Computed properties of BeAgAuGeO4 (I-4)

BeAgAuGeO4 was built from BeAg2GeO4 (I-4) by replacing 50% of the Ag by Au in an ordered pattern.

r2SCAN: meta-GGA DFT, gave the structure
HSE06: hybrid DFT, relaxed for itself
PBEsol: plane-wave DFT, relaxed for itself

Computing times, on virtual CPUs of a shared AMD EPYC server
Method | k-points | One run
r2SCAN | 10×10×10 | 2.2 min on 1 CPU
PBEsol | 10×10×10 | 71 s on 1 CPU
r2SCAN+D3(BJ)-ATM | 10×10×10 | 53 s on 1 CPU
HSE06 | 10×10×10 | 71 s on 12 CPUs
HISS+SOC | 10×10×10 | 7 min on 16 CPUs
One run is the wall time to compute the 8-atom cell from scratch, at fixed geometry with those k-points, plus any analysis of its bands, orbitals and charges, which differs between methods.

A machine-learned potential finds that this structure, once disturbed, distorts and gains at least 20 meV per atom. The density of states is a broadened average over interpolated bands, and can be 20% or more from the value at the Fermi level itself.

Band gap (eV): r2SCAN gives 0.07, HSE06 gives 1.09, PBEsol gives 0.00
Formation energy (eV/atom): r2SCAN gives −1.301, HSE06 gives −1.194, PBEsol gives −1.171
Volume per atom (Å³): r2SCAN gives 11.89, HSE06 gives 11.94, PBEsol gives 11.76
Density of states within 0.4 eV of E_F (states/eV per atom): PBEsol gives 0.34

The hybrid HISS+SOC in a DFT program disagrees on the band gap, giving 1.68 eV.

At 0 K, r2SCAN finds it unstable, with imaginary vibration at the zone centre (down to 60i cm⁻¹).

The crystal is tetragonal (I-4). Its primitive cell in JSON:
{"lattice_angstrom": [[-2.4716, 2.4716, 3.8925], [2.4716, -2.4716, 3.8925], [2.4716, 2.4716, -3.8925]], "species": ["Be", "O", "O", "O", "O", "Ge", "Au", "Ag"], "fractional": [[0.5, 0.5, 0.0], [0.4884, 0.8596, 0.11], [0.1404, 0.2504, 0.6288], [0.7496, 0.3784, 0.89], [0.6216, 0.5116, 0.3712], [0.75, 0.25, 0.5], [0.0, 0.0, 0.0], [0.25, 0.75, 0.5]]}